Orthorhombic PbVO2S from first principles

This crystal was derived from PbTiO2S (Pmm2; itself made from PbTiO3 by substitution) by replacing Ti by V.

VASP relaxed the cell in rev-vdW-DF2, with PBE PAW potentials (O, S, V_sv, Pb_d), a 520 eV cutoff, Gaussian smearing of 0.1 eV.

Computing times, on virtual CPUs of a shared server
Method | k-points | One run
rev-vdW-DF2 (VASP) | 8×11×8 | 3.4 min on 4 CPUs
One run is the wall time to compute the 5-atom cell from scratch, at fixed geometry with those k-points, plus any analysis of its bands, orbitals and charges, which differs between methods.

A machine-learned potential finds that this structure, once disturbed, distorts and gains at least 25 meV per atom. The formation energy's elemental references include the S8 molecule. The density of states is a broadened average over interpolated bands, and can be 20% or more from the value at the Fermi level itself. Bulk PbVO2S was computed with parallel spins. At its relaxed geometry under rev-vdW-DF2, one antiparallel start ends about 40 meV per magnetic atom higher, and no other order was tried.

data_PbVO2S
_symmetry_space_group_name_H-M 'Pmm2'
_symmetry_Int_Tables_number 25
_cell_length_a 3.522
_cell_length_b 4.809
_cell_length_c 4.765
_cell_angle_alpha 90
_cell_angle_beta 90
_cell_angle_gamma 90
loop_
_atom_site_label
_atom_site_fract_x
_atom_site_fract_y
_atom_site_fract_z
O1 0 0.5 0.5328
O2 0.5 0.5 0.0418
S1 0.5 0 0.4472
V1 0.5 0.5 0.3961
Pb1 0 0 0.892

Property | rev-vdW-DF2
Formation energy (eV/atom) | −1.556
Spin moment per atom (μB) | 0.19
Volume per atom (Å³) | 16.14
Density of states at E_F (states/eV per atom) | 0.38

It has no band gap in rev-vdW-DF2, and the states at the Fermi level are mainly V d.